Relaxed structures: Pt3Sn

In Pt3Sn, every Sn atom was replaced by Ga or Pb. Each began in the structure of Pt3Sn, and the atoms and the lattice relaxed within its symmetry.

Pt3Sn (Pm-3m), relaxed in rVV10 (VASP):
{"group": "Pm-3m", "cell": {"a": 4.112}, "sites": [["Pt", "3c", 0, 0.5, 0.5], ["Sn", "1a", 0, 0, 0]]}

Pt3Ga (Pm-3m), unstable to distortion according to a learned potential, relaxed in SCAN (VASP):
{"group": "Pm-3m", "cell": {"a": 3.861}, "sites": [["Ga", "1a", 0, 0, 0], ["Pt", "3c", 0, 0.5, 0.5]]}

Pt3Ga (Pm-3m), unstable to distortion according to a learned potential, relaxed in HISS (our DFT code):
{"group": "Pm-3m", "cell": {"a": 3.884}, "sites": [["Ga", "1a", 0, 0, 0], ["Pt", "3c", 0, 0.5, 0.5]]}

Pt3Ga (Pm-3m), unstable to distortion according to a learned potential, relaxed in HSE06 (our DFT code):
{"group": "Pm-3m", "cell": {"a": 3.899}, "sites": [["Ga", "1a", 0, 0, 0], ["Pt", "3c", 0, 0.5, 0.5]]}

Pt3Pb (Pm-3m), relaxed in rVV10 (VASP):
{"group": "Pm-3m", "cell": {"a": 4.186}, "sites": [["Pb", "1a", 0, 0, 0], ["Pt", "3c", 0, 0.5, 0.5]]}

Pt3Pb (Pm-3m), relaxed in mBEEF (VASP):
{"group": "Pm-3m", "cell": {"a": 4.043}, "sites": [["Pb", "1a", 0, 0, 0], ["Pt", "3c", 0, 0.5, 0.5]]}

Pt3Pb (Pm-3m), relaxed in SCAN (VASP):
{"group": "Pm-3m", "cell": {"a": 4.056}, "sites": [["Pb", "1a", 0, 0, 0], ["Pt", "3c", 0, 0.5, 0.5]]}

Pt3Pb (Pm-3m), relaxed in HISS (our DFT code):
{"group": "Pm-3m", "cell": {"a": 4.063}, "sites": [["Pb", "1a", 0, 0, 0], ["Pt", "3c", 0, 0.5, 0.5]]}

Pt3Ga (Pm-3m), held on the lattice of Pt3Sn, relaxed in r2SCAN (our DFT code):
{"group": "Pm-3m", "cell": {"a": 4.025}, "sites": [["Ga", "1a", 0, 0, 0], ["Pt", "3c", 0, 0.5, 0.5]]}

Pt3Ga (Pm-3m), held on the lattice of Pt3Sn, relaxed in PBEsol (our DFT code):
{"group": "Pm-3m", "cell": {"a": 4.006}, "sites": [["Ga", "1a", 0, 0, 0], ["Pt", "3c", 0, 0.5, 0.5]]}

Pt3Ga (Pm-3m), held on the lattice of Pt3Sn, relaxed in mBEEF (VASP):
{"group": "Pm-3m", "cell": {"a": 3.975}, "sites": [["Ga", "1a", 0, 0, 0], ["Pt", "3c", 0, 0.5, 0.5]]}

Pt3Ga (Pm-3m), held on the lattice of Pt3Sn, relaxed in SCAN (VASP):
{"group": "Pm-3m", "cell": {"a": 3.982}, "sites": [["Ga", "1a", 0, 0, 0], ["Pt", "3c", 0, 0.5, 0.5]]}

Pt3Ga (Pm-3m), held on the lattice of Pt3Sn, relaxed in HISS (our DFT code):
{"group": "Pm-3m", "cell": {"a": 3.999}, "sites": [["Ga", "1a", 0, 0, 0], ["Pt", "3c", 0, 0.5, 0.5]]}

Pt3Ga (Pm-3m), held on the lattice of Pt3Sn, relaxed in HSE06 (our DFT code):
{"group": "Pm-3m", "cell": {"a": 4.014}, "sites": [["Ga", "1a", 0, 0, 0], ["Pt", "3c", 0, 0.5, 0.5]]}
